ZnSnSSe (Cm)

This crystal was derived from PbSnSSe (Cm; itself made from PbS by substitution) by replacing Pb by Zn.

How was it computed?
The geometry is from PBEsol (our DFT code, 420 eV cutoff) under symmetry constraints. Single-point runs followed with the hybrid HSE06 (VASP). Values from r2SCAN (our DFT code) follow a separate relaxation.

Computing times, on virtual CPUs of a shared AMD EPYC server
Method | k-points | One run
PBEsol (our DFT code) | 6×6×6 | 87 s on 1 CPU
r2SCAN (our DFT code) | 6×6×6 | 85 s on 1 CPU
HSE06 (VASP) | 4×4×4 | not given
One run is the wall time to compute the 8-atom cell from scratch, at fixed geometry with those k-points, plus any analysis of its bands, orbitals and charges, which differs between methods.

An atom moved by 1.4 Å as the cell relaxed, so its bonds may not be those that it was built with. The formation energy's elemental references include the S8 molecule.

Where are the atoms?
The crystal is monoclinic (Cm). Its primitive cell in fractional coordinates:
a, b, c = 3.838, 7.451, 8.142 Å; α, β, γ = 69.56°, 103.63°, 104.93°
S 0.6182 0.7716 0.4648
S 0.6679 0.3315 0.0044
Se 0.3725 0.8501 0.8949
Se 0.3407 0.2262 0.4551
Sn 0.8799 0.4774 0.2824
Sn 0.1111 0.9664 0.2557
Zn 0.7879 0.8677 0.7081
Zn 0.2219 0.5091 0.9347

What does the calculation predict?
Property | PBEsol | HSE06 | r2SCAN
Band gap (eV) | 1.25 | 1.89 | 2.01
Formation energy (eV/atom) | −0.439 | n/a | −0.537
Volume per atom (Å³) | 26.01 | n/a | 29.57
Mean static permittivity | 15.3 | n/a | 10.0

In PBEsol the gap is indirect; the valence edge is mainly Se p, S p and Sn s. The hybrid HSE06 in our DFT code has no result, as it relaxes the crystal to another structure. The machine-learned potential MACE-MPA-0 has no result, as it relaxes the crystal to another structure.

What is known of its stability?
At 0 K, PBEsol finds no imaginary vibration at the zone centre.